Relaxed structures: Cu2InGaO4

In Cu2InGaO4, every Cu atom was replaced by Ag or Au. Each began in the structure of Cu2InGaO4, and the atoms and the lattice relaxed within its symmetry.

Cu2InGaO4 (Pnnm), relaxed in r2SCAN (our DFT code):
{"group": "Pnnm", "cell": {"a": 5.458, "b": 11.466, "c": 3.129}, "sites": [["Cu", "4g", 0.1705, 0.2486, 0.5], ["Ga", "2a", 0, 0, 0], ["In", "2c", 0, 0.5, 0], ["O", "4g", 0.1482, 0.0889, 0.5], ["O", "4g", 0.1913, 0.4089, 0.5]]}

Cu2InGaO4 (Pnnm), relaxed in PBEsol (our DFT code):
{"group": "Pnnm", "cell": {"a": 5.464, "b": 11.435, "c": 3.131}, "sites": [["Cu", "4g", 0.1705, 0.2485, 0.5], ["Ga", "2a", 0, 0, 0], ["In", "2c", 0, 0.5, 0], ["O", "4g", 0.1482, 0.0892, 0.5], ["O", "4g", 0.191, 0.4083, 0.5]]}

Cu2InGaO4 (Pnnm), relaxed in LDA (VASP):
{"group": "Pnnm", "cell": {"a": 5.415, "b": 11.352, "c": 3.098}, "sites": [["Cu", "4g", 0.1703, 0.2484, 0.5], ["Ga", "2a", 0, 0, 0], ["In", "2c", 0, 0.5, 0], ["O", "4g", 0.1479, 0.0892, 0.5], ["O", "4g", 0.1915, 0.4079, 0.5]]}

Ag2InGaO4 (Pnnm), relaxed in PBEsol (our DFT code):
{"group": "Pnnm", "cell": {"a": 5.446, "b": 12.427, "c": 3.125}, "sites": [["Ag", "4g", 0.1705, 0.2485, 0.5], ["Ga", "2a", 0, 0, 0], ["In", "2c", 0, 0.5, 0], ["O", "4g", 0.1485, 0.0824, 0.5], ["O", "4g", 0.1905, 0.4151, 0.5]]}

Au2InGaO4 (Pnnm), relaxed in PBEsol (our DFT code):
{"group": "Pnnm", "cell": {"a": 5.48, "b": 12.287, "c": 3.142}, "sites": [["Au", "4g", 0.1706, 0.2484, 0.5], ["Ga", "2a", 0, 0, 0], ["In", "2c", 0, 0.5, 0], ["O", "4g", 0.1478, 0.0821, 0.5], ["O", "4g", 0.191, 0.4157, 0.5]]}

Au2InGaO4 (Pnnm), relaxed in LDA (VASP):
{"group": "Pnnm", "cell": {"a": 5.426, "b": 12.217, "c": 3.106}, "sites": [["Au", "4g", 0.1706, 0.2483, 0.5], ["Ga", "2a", 0, 0, 0], ["In", "2c", 0, 0.5, 0], ["O", "4g", 0.1475, 0.0821, 0.5], ["O", "4g", 0.1915, 0.4153, 0.5]]}
